Relaxed structures: Nb3Mo3N4

The amount of C in Nb3Mo3N4 was varied, by putting it in place of one N atom (site 1 of 4) in cells of 20 and 10 atoms. In each cell the atoms and the lattice relaxed.

C substituting for N (site 1 of 4) in Nb3Mo3N4 (P4mm), 12.5% C, relaxed in PBEsol (Quantum ESPRESSO):
20
Lattice="-3.0276 3.0276 0 -3.0276 -3.0276 0 3.0276 0 12.4906" pbc="T T T"
Mo -3.028 0 0.046
Mo 0 0 0.046
Mo -1.514 -1.514 1.917
Mo -1.514 1.514 1.866
N -3.028 0 2.129
N 0 0 2.129
C -1.514 -1.514 4.062
N -1.514 1.514 4.052
Nb -3.028 0 4.352
Nb 0 0 4.352
Mo -1.514 -1.514 6.244
Mo -1.514 1.514 6.239
Nb -3.028 0 8.103
Nb 0 0 8.103
N -1.514 -1.514 8.419
N -1.514 1.514 8.407
N -3.028 0 10.347
N 0 0 10.347
Nb -1.514 -1.514 10.629
Nb -1.514 1.514 10.628

C substituting for N (site 1 of 4) in Nb3Mo3N4 (P4mm), 25% C, relaxed in PBEsol (Quantum ESPRESSO):
10
Lattice="3.0392 0 0 0 3.0392 0 0 0 12.4655" pbc="T T T"
Mo 0 0 0.039
Mo 1.52 1.52 1.903
N 0 0 2.119
C 1.52 1.52 4.06
Nb 0 0 4.333
Mo 1.52 1.52 6.233
Nb 0 0 8.094
N 1.52 1.52 8.39
N 0 0 10.329
Nb 1.52 1.52 10.596
